Tetragonal Rb2Mg2PBi from first principles

This crystal was derived from K2Mg2PBi (P4mm) by replacing K by Rb.

VASP relaxed the cell in r2SCAN, with PBE PAW potentials (Mg, P, Rb_sv, Bi_d), a 450 eV cutoff, Gaussian smearing of 0.02 eV. That geometry also served for the hybrid HSE06 (VASP).

Computing times, on virtual CPUs of a shared Intel Xeon server
Method | k-points | One run
r2SCAN (VASP) | 5×5×3 | 94 s on 1 CPU
r2SCAN+D4 (VASP) | 5×5×3 | 79 s on 1 CPU
B3PW91 (VASP) | 3×3×2 | 2.1 min on 1 CPU
HSE06 (VASP) | 3×3×2 | 1.8 min on 1 CPU
One run is the wall time to compute the 6-atom cell from scratch, at fixed geometry with those k-points, plus any analysis of its bands, orbitals and charges, which differs between methods.

Spin-orbit coupling is left out of the properties listed below, though the crystal holds Bi. The formation energy's elemental references include orthorhombic P. For the thermal conductivity, force constants were fitted to randomly displaced supercells, with k-meshes of their own, for the phonons' Boltzmann equation with three-phonon, four-phonon and isotope scattering. The crystal is perfect, ordered and at its 0 K volume, and conduction and scattering by electrons are left out. With r2SCAN or PBEsol, half of about 90 measured crystals came within a fifth and nine in ten within a factor of 2, not counting the softest and most anharmonic, for which no value is given. Where no program gave Born charges under r2SCAN, PBEsol's were used, which in eleven tests changed a value by up to 4%. A random alloy can conduct several times less than an ordered one, and tens of times less if its masses differ widely. A learned potential lacks long-range dipole forces, and is typically 10 to 25% from DFT.

Property | r2SCAN | HSE06
Band gap (eV) | 1.09 | 1.22
Formation energy (eV/atom) | −0.655 | n/a
Volume per atom (Å³) | 31.15 | n/a
Mean lattice thermal conductivity at 300 K (W/(m K)) | 2.25 | n/a

In r2SCAN the gap is indirect; the valence edge is mainly Bi p and P p; the conduction edge is mainly P s, Bi s and Rb s. All-electron PBEsol in the program FLEUR disagrees on the band gap, giving 0.54 eV. vdW-DF3-opt1 typically makes a semiconductor's gap 1.2 eV too narrow. VdW-DF3-opt1 in the program Quantum ESPRESSO disagrees on the band gap, giving 0.54 eV.

At 0 K, r2SCAN finds no imaginary vibration at the zone centre.

The crystal is tetragonal (P4mm). Its primitive cell in extended XYZ format, in Å:
6
Lattice="4.7229 0 0 0 4.7229 0 0 0 8.3784" pbc="T T T"
Mg 2.361 0 5.611
Mg 0 2.361 5.611
P 2.361 2.361 6.942
Rb 0 0 0.015
Rb 2.361 2.361 2.421
Bi 0 0 3.879